Relaxed structures: Ge2SiC

In Ge2SiC, one C atom in 8 was replaced by B or Al. All runs used one cell of 32 atoms, in which the atoms and the lattice relaxed.

Ge2SiC (Pmm2), relaxed in PBE (GPAW):
{"group": "Pmm2", "cell": {"a": 3.184, "b": 3.828, "c": 5.385}, "sites": [["C", "1c", 0.5, 0, 0.755], ["Ge", "1b", 0, 0.5, 0.2145], ["Ge", "1d", 0.5, 0.5, 0.5824], ["Si", "1a", 0, 0, 0.9481]]}

B substituting for C in Ge2SiC (Pmm2), 1 in 8, relaxed in PBE (GPAW):
{"group": "Fmm2", "cell": {"a": 13.294, "b": 14.889, "c": 10.707}, "sites": [["B", "4a", 0, 0, 0.2419], ["C", "4a", 0, 0, 0.748], ["C", "8b", 0.25, 0.25, 0.2454], ["C", "8c", 0, 0.2495, 0.7462], ["C", "8d", 0.2467, 0, 0.7447], ["Ge", "8c", 0, 0.125, 0.8472], ["Ge", "8c", 0, 0.1257, 0.3412], ["Ge", "16e", 0.1227, 0.1255, 0.5148], ["Ge", "16e", 0.1307, 0.1258, 0.0108], ["Ge", "16e", 0.2466, 0.1254, 0.3401], ["Si", "8d", 0.1227, 0, 0.6517], ["Si", "8d", 0.1313, 0, 0.1456], ["Si", "16e", 0.1254, 0.2497, 0.1509]]}

Al substituting for C in Ge2SiC (Pmm2), 1 in 8, relaxed in PBE (GPAW):
{"group": "Fmm2", "cell": {"a": 14.143, "b": 14.796, "c": 10.538}, "sites": [["Al", "4a", 0, 0, 0.2403], ["C", "4a", 0, 0, 0.7461], ["C", "8b", 0.25, 0.25, 0.2428], ["C", "8c", 0, 0.2369, 0.7471], ["C", "8d", 0.2345, 0, 0.7431], ["Ge", "8c", 0, 0.1183, 0.8547], ["Ge", "8c", 0, 0.1468, 0.3551], ["Ge", "16e", 0.1256, 0.1263, 0.5071], ["Ge", "16e", 0.1286, 0.1276, 0.0091], ["Ge", "16e", 0.2485, 0.1269, 0.8469], ["Si", "8d", 0.1168, 0, 0.6473], ["Si", "8d", 0.154, 0, 0.1367], ["Si", "16e", 0.1269, 0.2469, 0.6519]]}
